Crystal record: Ge2Zn2SeTe3 (P3m1)

This crystal was derived from Sn2Hg2SeTe3 (P3m1; itself made from Ga2SeS by substitution) by replacing Hg by Zn, then replacing Sn by Ge.

The geometry is from r2SCAN+rVV10 (VASP, 500 eV cutoff) under symmetry constraints. Single-point runs followed with the hybrid HSE06 (VASP) and the hybrid r2SCANh (VASP). Values from rev-vdW-DF2 (VASP) follow a separate relaxation.

Computing times, on virtual CPUs of a shared Intel Xeon server
Method | k-points | One run
r2SCAN+rVV10 (VASP) | 7×7×1 | 4.2 min on 2 CPUs
rev-vdW-DF2 (VASP) | 7×7×1 | 2.7 min on 1 CPU
r2SCAN-L (VASP) | 7×7×1 | 37 min on 1 CPU
r2SCANh (VASP) | 4×4×1 | 2.5 min on 4 CPUs
HSE06 (VASP) | 4×4×1 | 3.5 min on 4 CPUs
One run is the wall time to compute the 8-atom cell from scratch, at fixed geometry with those k-points, plus any analysis of its bands, orbitals and charges, which differs between methods.

A machine-learned potential finds that this structure, once disturbed, distorts and gains at least 125 meV per atom. Spin-orbit coupling is left out of the properties listed below, though the crystal holds Te. r2SCANh is a global hybrid on r2SCAN.

Property | Method and value
Band gap (eV) | r2SCAN+rVV10 gives 0.14, HSE06 gives 0.54, rev-vdW-DF2 gives 0.00, r2SCANh gives 0.67
Formation energy (eV/atom) | r2SCAN+rVV10 gives −0.131, rev-vdW-DF2 gives −0.104
Volume per atom (Å³) | r2SCAN+rVV10 gives 31.92, rev-vdW-DF2 gives 32.23

The r2SCAN+rVV10 gap is so narrow that the bands may be crossed or inverted. mBJ in the program VASP has no result, as it failed a test of convergence.

The crystal is trigonal (P3m1). Its primitive cell in POSCAR format:
Ge2Zn2SeTe3
1.0
4.0753 0 0
-2.0377 3.5293 0
0 0 17.7522
Se Ge Te Zn
1 2 3 2
Direct
0 0 0.362
0 0 0.6405
0 0 0.8413
0.6667 0.3333 0.9248
0 0 0.1196
0.6667 0.3333 0.5568
0.6667 0.3333 0.39
0.6667 0.3333 0.165

Ge has 3 Te at 2.78 Å.